Computed properties of Nb2Pt3 (I4/mmm)

Nb2Pt3 was derived from V2Pt3 (I4/mmm) by replacing V by Nb.

We optimised the atoms and lattice with plane-wave r2SCAN in VASP, keeping the symmetry. For comparison we relaxed it with PBEsol (Quantum ESPRESSO), the machine-learned potential PET-OMAD-S and BEEF-vdW (VASP).

Computing times, on virtual CPUs of a shared Intel Xeon server
Method | k-points | One run
r2SCAN (VASP) | 13×13×13 | not given
PBEsol (Quantum ESPRESSO) | 13×13×13 | 99 s on 8 CPUs
BEEF-vdW (VASP) | 13×13×13 | not given
SCAN (VASP) | 13×13×13 | not given
PET-OMAD-S | n/a | under 1 s on 1 CPU
One run is the wall time to compute the 5-atom cell from scratch, at fixed geometry with those k-points, plus any analysis of its bands, orbitals and charges, which differs between methods.

BEEF-vdW is a GGA with nonlocal correlation for dispersion forces, fitted with surface chemistry in mind. The density of states is a broadened average over interpolated bands, and can be 20% or more from the value at the Fermi level itself.

Property | r2SCAN | PBEsol | PET-OMAD-S | BEEF-vdW
Formation energy (eV/atom) | −0.680 | −0.643 | −0.610 | −0.593
Volume per atom (Å³) | 15.99 | 15.63 | 15.69 | 16.43
Bulk modulus (GPa) | n/a | n/a | 220 | n/a
Density of states at E_F (states/eV per atom) | 0.53 | 0.55 | n/a | 0.63

It has no band gap in r2SCAN, and the states at the Fermi level are mainly Pt d and Nb d.

At 0 K, PET-OMAD-S finds no imaginary vibration in a supercell of 80 atoms.

The crystal is tetragonal (I4/mmm). Its primitive cell in POSCAR format:
Nb2Pt3
1.0
0 -2.8053 0
-2.8053 0 0
1.4026 -1.4026 -10.1618
Nb Pt
2 3
Direct
0.399 0.601 0.202
0.601 0.399 0.798
0 0 0
0.1975 0.8025 0.605
0.8025 0.1975 0.395